Relaxed structures: Hf4SnSe9Te

Sheets with different numbers of layers were taken from layered Hf4SnSe9Te, stacked as in the bulk. Each sheet stands free in vacuum, and its atoms and in-plane lattice relaxed.

Hf4SnSe9Te (Cm), relaxed in rVV10 (our DFT code):
{"group": "Cm", "cell": {"a": 23.684, "b": 3.807, "c": 9.248, "beta": 105.06}, "sites": [["Hf", "2a", 0.1014, 0.5, 0.8133], ["Hf", "2a", 0.2974, 0.5, 0.3872], ["Hf", "2a", 0.3952, 0, 0.1927], ["Hf", "2a", 0.4991, 0.5, 0.9897], ["Se", "2a", 0.0166, 0, 0.7175], ["Se", "2a", 0.0818, 0.5, 0.0868], ["Se", "2a", 0.1152, 0.5, 0.5263], ["Se", "2a", 0.1832, 0, 0.8978], ["Se", "2a", 0.2156, 0, 0.3055], ["Se", "2a", 0.2893, 0.5, 0.6777], ["Se", "2a", 0.3148, 0.5, 0.1058], ["Se", "2a", 0.3819, 0, 0.4743], ["Se", "2a", 0.4152, 0, 0.9159], ["Sn", "2a", 0.202, 0, 0.6054], ["Te", "2a", 0.4913, 0.5, 0.3041]]}

A sheet of Hf4SnSe9Te (Cm), 1 layer, relaxed in HSE06+D3 (VASP):
15
Lattice="3.7794 0 0 -1.8897 16.4043 0 0 0 16.4687" pbc="T T F"
Te 0 2.231 6.45
Se 1.89 12.027 6.68
Se 0 15.335 6.666
Se 1.89 5.562 6.915
Se 0 8.678 6.877
Hf 0 13.164 8.152
Hf 1.89 3.309 8.321
Hf 1.89 16.373 8.252
Sn 1.89 9.844 8.368
Hf 0 6.524 8.544
Se 1.89 14.197 9.75
Se 1.89 1.065 9.77
Se 0 4.267 9.921
Se 0 11.021 9.853
Se 1.89 7.638 10.041

A sheet of Hf4SnSe9Te (Cm), 1 layer, relaxed in rVV10 (our DFT code):
15
Lattice="3.804 0 0 -1.902 16.7946 0 0 0 16.4687" pbc="T T F"
Te 0 2.26 6.413
Se 1.902 12.367 6.631
Se 0 15.721 6.651
Se 0 8.828 6.812
Se 1.902 5.64 6.86
Hf 0 13.476 8.143
Hf 1.902 16.732 8.291
Hf 1.902 3.406 8.352
Sn 1.902 10.081 8.368
Hf 0 6.692 8.512
Se 1.902 1.114 9.807
Se 1.902 14.556 9.803
Se 0 11.351 9.899
Se 0 4.373 9.953
Se 1.902 7.761 10.068

A sheet of Hf4SnSe9Te (Cm), 1 layer, relaxed in r2SCAN+D3(BJ) (our DFT code):
15
Lattice="3.7922 0 0 -1.8961 16.479 0 0 0 16.4687" pbc="T T F"
Te 0 2.238 6.443
Se 1.896 12.079 6.688
Se 0 15.394 6.667
Se 1.896 5.587 6.906
Se 0 8.72 6.871
Hf 0 13.219 8.163
Hf 1.896 16.444 8.25
Hf 1.896 3.327 8.318
Sn 1.896 9.889 8.374
Hf 0 6.557 8.536
Se 1.896 1.073 9.765
Se 1.896 14.266 9.758
Se 0 4.292 9.915
Se 0 11.073 9.867
Se 1.896 7.672 10.04

A sheet of Hf4SnSe9Te (Cm), 2 layers, relaxed in HSE06+D3 (VASP):
30
Lattice="3.7774 0 0 -1.8887 16.399 0 0 0 22.759" pbc="T T F"
Te 0 2.216 6.384
Se 1.889 12.054 6.591
Se 0 15.34 6.615
Se 0 8.671 6.732
Se 1.889 5.537 6.797
Hf 0 13.168 8.092
Hf 1.889 3.308 8.249
Sn 1.889 9.841 8.216
Hf 1.889 16.376 8.204
Hf 0 6.517 8.411
Se 1.889 1.078 9.72
Se 0 10.985 9.729
Se 1.889 14.192 9.692
Se 0 4.288 9.828
Se 1.889 7.641 9.896
Te 1.889 11.995 12.877
Se 1.889 5.432 13.073
Se 0 8.729 13.1
Se 0 2.072 13.208
Se 0 15.311 13.253
Hf 0 6.552 14.563
Sn 1.889 3.223 14.718
Hf 1.889 9.752 14.691
Hf 0 13.09 14.727
Hf 1.889 16.304 14.857
Se 0 4.379 16.219
Se 1.889 7.565 16.172
Se 0 10.864 16.203
Se 1.889 14.088 16.302
Se 1.889 1.015 16.363

A sheet of Hf4SnSe9Te (Cm), 2 layers, relaxed in rVV10 (our DFT code):
30
Lattice="3.8049 0 0 -1.9024 16.8001 0 0 0 22.759" pbc="T T F"
Te 0 2.244 6.446
Se 1.902 12.423 6.612
Se 0 8.803 6.71
Se 0 15.745 6.697
Se 1.902 5.607 6.831
Sn 1.902 10.084 8.232
Hf 0 13.493 8.172
Hf 1.902 16.75 8.343
Hf 1.902 3.407 8.378
Hf 0 6.687 8.463
Se 0 11.291 9.823
Se 1.902 14.558 9.837
Se 1.902 1.127 9.864
Se 0 4.4 9.956
Se 1.902 7.783 9.99
Te 1.902 12.259 12.789
Se 0 2.071 13.029
Se 1.902 5.631 12.951
Se 0 8.967 13.023
Se 0 15.614 13.095
Hf 0 6.715 14.49
Sn 1.902 3.301 14.624
Hf 1.902 9.962 14.674
Hf 0 13.433 14.694
Hf 1.902 16.72 14.703
Se 0 4.539 16.18
Se 1.902 7.766 16.164
Se 0 11.159 16.181
Se 1.902 0.98 16.276
Se 1.902 14.459 16.255

A sheet of Hf4SnSe9Te (Cm), 2 layers, relaxed in r2SCAN+D3(BJ) (our DFT code):
30
Lattice="3.7899 0 0 -1.8949 16.4735 0 0 0 22.759" pbc="T T F"
Te 0 2.224 6.458
Se 1.895 12.122 6.664
Se 0 15.41 6.698
Se 0 8.71 6.777
Se 1.895 5.559 6.858
Hf 0 13.23 8.178
Hf 1.895 3.33 8.326
Sn 1.895 9.89 8.265
Hf 1.895 16.454 8.288
Hf 0 6.555 8.469
Se 1.895 1.093 9.803
Se 0 11.029 9.797
Se 1.895 14.264 9.778
Se 0 4.322 9.897
Se 1.895 7.683 9.955
Te 1.895 12.034 12.827
Se 1.895 5.461 13.005
Se 0 2.081 13.103
Se 0 8.763 13.051
Se 0 15.36 13.155
Hf 0 6.573 14.508
Sn 1.895 3.231 14.633
Hf 1.895 9.787 14.648
Hf 0 13.148 14.671
Hf 1.895 16.379 14.749
Se 0 4.385 16.15
Se 1.895 7.589 16.123
Se 0 10.917 16.153
Se 1.895 14.172 16.229
Se 1.895 1.015 16.264
